Relaxed structures: Sr2Pt3InGe4

One point defect at a time was put into Sr2Pt3InGe4: Pt-on-Ge antisite (site 2 of 3); Sr vacancy; Pt vacancy (5-fold site). The perfect cell has 30 atoms. Its lattice was held, and the atoms relaxed.

Sr2Pt3InGe4 (P-4m2), relaxed in r2SCAN:
{"group": "P-4m2", "cell": {"a": 4.404, "c": 10.592}, "sites": [["Ge", "1c", 0.5, 0.5, 0.5], ["Ge", "1d", 0, 0, 0.5], ["Ge", "2g", 0, 0.5, 0.1497], ["In", "1b", 0.5, 0.5, 0], ["Pt", "1a", 0, 0, 0], ["Pt", "2g", 0, 0.5, 0.385], ["Sr", "2g", 0, 0.5, 0.7411]]}

Sr2Pt3InGe4 (P-4m2), relaxed in PBEsol:
{"group": "P-4m2", "cell": {"a": 4.368, "c": 10.569}, "sites": [["Ge", "1c", 0.5, 0.5, 0.5], ["Ge", "1d", 0, 0, 0.5], ["Ge", "2g", 0, 0.5, 0.1496], ["In", "1b", 0.5, 0.5, 0], ["Pt", "1a", 0, 0, 0], ["Pt", "2g", 0, 0.5, 0.3835], ["Sr", "2g", 0, 0.5, 0.7416]]}

A neutral Pt-on-Ge antisite (site 2 of 3) in Sr2Pt3InGe4 (P-4m2), 30-atom cell, relaxed in r2SCAN:
{"group": "C222", "cell": {"a": 6.229, "b": 18.687, "c": 10.592}, "sites": [["Ge", "2c", 0, 0.5, 0.5], ["Ge", "4h", 0, 0.1616, 0.5], ["Ge", "4h", 0, 0.3311, 0.5], ["Ge", "4k", 0.25, 0.25, 0.1525], ["Ge", "8l", 0.2437, 0.4144, 0.8528], ["In", "2b", 0, 0.5, 0], ["In", "4g", 0, 0.1681, 0], ["Pt", "2a", 0, 0, 0], ["Pt", "2d", 0, 0, 0.5], ["Pt", "4g", 0, 0.3317, 0], ["Pt", "4k", 0.25, 0.25, 0.3867], ["Pt", "8l", 0.2354, 0.414, 0.6205], ["Sr", "4k", 0.25, 0.25, 0.7396], ["Sr", "8l", 0.2459, 0.0823, 0.2595]]}

A neutral Pt-on-Ge antisite (site 2 of 3) in Sr2Pt3InGe4 (P-4m2), 30-atom cell, relaxed in PBEsol:
{"group": "C222", "cell": {"a": 6.177, "b": 18.531, "c": 10.569}, "sites": [["Ge", "2c", 0, 0.5, 0.5], ["Ge", "4h", 0, 0.1613, 0.5], ["Ge", "4h", 0, 0.3316, 0.5], ["Ge", "4k", 0.25, 0.25, 0.1529], ["Ge", "8l", 0.2441, 0.4143, 0.8532], ["In", "2b", 0, 0.5, 0], ["In", "4g", 0, 0.1684, 0], ["Pt", "2a", 0, 0, 0], ["Pt", "2d", 0, 0, 0.5], ["Pt", "4g", 0, 0.3315, 0], ["Pt", "4k", 0.25, 0.25, 0.3861], ["Pt", "8l", 0.2359, 0.4143, 0.6221], ["Sr", "4k", 0.25, 0.25, 0.7396], ["Sr", "8l", 0.2458, 0.0822, 0.2589]]}

A neutral Sr vacancy in Sr2Pt3InGe4 (P-4m2), 30-atom cell, relaxed in r2SCAN:
29
Lattice="4.4045 4.4045 0 4.4045 -8.8089 0 0 0 -10.5925" pbc="T T T"
In 2.202 -2.202 -10.591
In 6.472 -6.589 -10.502
In 6.741 -2.22 -10.502
Ge 2.238 -4.414 -9.005
Ge 6.607 -4.404 -8.974
Ge 2.167 0.01 -9.005
Sr 4.421 -2.203 -7.868
Sr 4.388 2.203 -7.868
Pt 6.607 -4.404 -6.51
Pt 2.217 -0.028 -6.515
Pt 6.592 0.028 -6.515
Ge 6.571 -6.619 -5.362
Ge 6.643 -2.189 -5.362
Ge 4.41 -8.785 -5.335
Ge 4.399 -4.429 -5.335
Ge 2.202 -2.202 -5.27
Ge 4.404 0 -5.276
Pt 4.404 -6.607 -4.086
Pt 4.427 -2.214 -4.071
Pt 4.382 2.214 -4.071
Sr 2.206 -4.399 -2.731
Sr 6.607 -4.404 -2.748
Sr 2.199 -0.005 -2.731
Ge 4.404 -6.607 -1.617
Ge 4.463 -2.19 -1.546
Ge 4.346 2.19 -1.546
Pt 4.409 -4.34 -0.04
Pt 4.404 0 -0.01
Pt 4.4 4.34 -0.04

A neutral Sr vacancy in Sr2Pt3InGe4 (P-4m2), 30-atom cell, relaxed in PBEsol:
29
Lattice="4.3678 4.3678 0 4.3678 -8.7356 0 0 0 -10.5695" pbc="T T T"
In 2.184 -2.184 -10.567
In 6.445 -6.535 -10.496
In 6.659 -2.201 -10.496
Ge 2.236 -4.381 -8.987
Ge 6.552 -4.368 -8.958
Ge 2.132 0.013 -8.987
Sr 4.382 -2.178 -7.855
Sr 4.354 2.178 -7.855
Pt 6.552 -4.368 -6.51
Pt 2.199 -0.028 -6.517
Pt 6.537 0.028 -6.517
Ge 4.373 -8.717 -5.32
Ge 6.523 -6.565 -5.343
Ge 4.362 -4.387 -5.32
Ge 2.184 -2.184 -5.256
Ge 6.58 -2.171 -5.343
Ge 4.368 0 -5.263
Pt 4.368 -6.552 -4.062
Pt 4.388 -2.193 -4.045
Pt 4.348 2.193 -4.045
Sr 2.188 -4.362 -2.72
Sr 6.552 -4.368 -2.74
Sr 2.18 -0.006 -2.72
Ge 4.368 -6.552 -1.606
Ge 4.419 -2.172 -1.549
Ge 4.316 2.172 -1.549
Pt 4.38 -4.32 -0.036
Pt 4.368 0 -0.005
Pt 4.356 4.32 -0.036

A neutral Pt vacancy (5-fold site) in Sr2Pt3InGe4 (P-4m2), 30-atom cell, relaxed in r2SCAN:
29
Lattice="4.4045 4.4045 0 4.4045 -8.8089 0 0 0 -10.5925" pbc="T T T"
In 2.202 -2.202 -10.574
In 6.496 -2.112 -10.588
Pt 4.404 0 -10.587
In 2.313 2.112 -10.588
Ge 6.607 -4.404 -9.119
Ge 2.204 -4.385 -8.944
Ge 2.201 -0.019 -8.944
Sr 4.404 -6.607 -7.988
Sr 4.398 -2.185 -7.794
Sr 4.411 2.185 -7.794
Pt 6.607 -4.404 -6.673
Pt 2.259 -4.463 -6.456
Pt 2.145 0.058 -6.456
Ge 6.482 -6.522 -5.255
Ge 4.49 -4.504 -5.287
Ge 8.723 -4.305 -5.287
Ge 6.731 -2.287 -5.255
Ge 2.202 -2.202 -5.296
Ge 4.404 0 -5.29
Pt 4.455 -2.26 -4.123
Pt 4.353 2.26 -4.123
Sr 2.235 -4.438 -2.8
Sr 2.17 0.034 -2.8
Sr 6.607 -4.404 -2.683
Ge 4.36 -2.167 -1.63
Ge 4.449 2.167 -1.63
Ge 4.404 -6.607 -1.39
Pt 4.414 -4.302 -0.034
Pt 4.395 4.302 -0.034

A neutral Pt vacancy (5-fold site) in Sr2Pt3InGe4 (P-4m2), 30-atom cell, relaxed in PBEsol:
29
Lattice="4.3678 4.3678 0 4.3678 -8.7356 0 0 0 -10.5695" pbc="T T T"
In 2.184 -2.184 -10.555
Pt 4.368 0 -10.548
Ge 6.552 -4.368 -9.058
Ge 2.192 -0.008 -8.948
Ge 6.543 0.008 -8.948
Sr 4.368 -6.552 -7.937
Sr 4.368 -2.18 -7.796
Sr 4.367 2.18 -7.796
Pt 6.552 -4.368 -6.608
Pt 2.228 -4.414 -6.477
Pt 2.14 0.046 -6.477
Ge 2.184 -2.184 -5.283
Ge 4.368 0 -5.28
Ge 4.314 -8.623 -5.243
Ge 6.41 -6.499 -5.209
Ge 4.422 -4.48 -5.243
Ge 6.694 -2.236 -5.209
Pt 4.417 -2.236 -4.088
Pt 4.318 2.236 -4.088
Sr 2.19 -4.373 -2.771
Sr 2.177 0.005 -2.771
Sr 6.552 -4.368 -2.697
Ge 4.368 -6.552 -1.581
Ge 4.353 -2.165 -1.596
Ge 4.382 2.165 -1.596
Pt 4.377 -4.336 -0.041
In 6.537 -2.132 -0.017
In 2.199 2.132 -0.017
Pt 4.359 4.336 -0.041
